Relaxed structures: ScMn2Al5

Biaxial strain was applied to ScMn2Al5 in the (001) plane. Positive strain is tensile. The atoms and the rest of the lattice relaxed, so that the only stress is the imposed one.

ScMn2Al5 (I4/mmm), -0.8% biaxial strain in the (001) plane, spin-polarized, relaxed in r2SCAN (VASP):
{"group": "I4/mmm", "cell": {"a": 3.944, "c": 15.691}, "sites": [["Al", "2b", 0, 0, 0.5], ["Al", "8g", 0, 0.5, 0.1373], ["Mn", "4e", 0, 0, 0.2429], ["Sc", "2a", 0, 0, 0]]}

ScMn2Al5 (I4/mmm), -0.8% biaxial strain in the (001) plane, spin-polarized, relaxed in PBEsol (VASP):
{"group": "I4/mmm", "cell": {"a": 3.891, "c": 15.527}, "sites": [["Al", "2b", 0, 0, 0.5], ["Al", "8g", 0, 0.5, 0.1414], ["Mn", "4e", 0, 0, 0.2443], ["Sc", "2a", 0, 0, 0]]}

ScMn2Al5 (I4/mmm), +0.8% biaxial strain in the (001) plane, spin-polarized, relaxed in r2SCAN (VASP):
{"group": "I4/mmm", "cell": {"a": 4.007, "c": 15.574}, "sites": [["Al", "2b", 0, 0, 0.5], ["Al", "8g", 0, 0.5, 0.1369], ["Mn", "4e", 0, 0, 0.2423], ["Sc", "2a", 0, 0, 0]]}

ScMn2Al5 (I4/mmm), +0.8% biaxial strain in the (001) plane, spin-polarized, relaxed in PBEsol (VASP):
{"group": "I4/mmm", "cell": {"a": 3.954, "c": 15.386}, "sites": [["Al", "2b", 0, 0, 0.5], ["Al", "8g", 0, 0.5, 0.1418], ["Mn", "4e", 0, 0, 0.2438], ["Sc", "2a", 0, 0, 0]]}

ScMn2Al5 (I4/mmm), +1.6% biaxial strain in the (001) plane, spin-polarized, relaxed in r2SCAN (VASP):
{"group": "I4/mmm", "cell": {"a": 4.039, "c": 15.503}, "sites": [["Al", "2b", 0, 0, 0.5], ["Al", "8g", 0, 0.5, 0.1369], ["Mn", "4e", 0, 0, 0.2421], ["Sc", "2a", 0, 0, 0]]}

ScMn2Al5 (I4/mmm), +1.6% biaxial strain in the (001) plane, spin-polarized, relaxed in PBEsol (VASP):
{"group": "I4/mmm", "cell": {"a": 3.986, "c": 15.308}, "sites": [["Al", "2b", 0, 0, 0.5], ["Al", "8g", 0, 0.5, 0.1419], ["Mn", "4e", 0, 0, 0.2436], ["Sc", "2a", 0, 0, 0]]}

ScMn2Al5 (I4/mmm), +1.6% biaxial strain in the (001) plane, other dimensions held, spin-polarized, relaxed in r2SCAN (VASP):
{"group": "I4/mmm", "cell": {"a": 4.039, "c": 15.636}, "sites": [["Al", "2b", 0, 0, 0.5], ["Al", "8g", 0, 0.5, 0.1368], ["Mn", "4e", 0, 0, 0.2421], ["Sc", "2a", 0, 0, 0]]}

ScMn2Al5 (I4/mmm), +1.6% biaxial strain in the (001) plane, other dimensions held, spin-polarized, relaxed in PBEsol (VASP):
{"group": "I4/mmm", "cell": {"a": 3.986, "c": 15.457}, "sites": [["Al", "2b", 0, 0, 0.5], ["Al", "8g", 0, 0.5, 0.1421], ["Mn", "4e", 0, 0, 0.2437], ["Sc", "2a", 0, 0, 0]]}
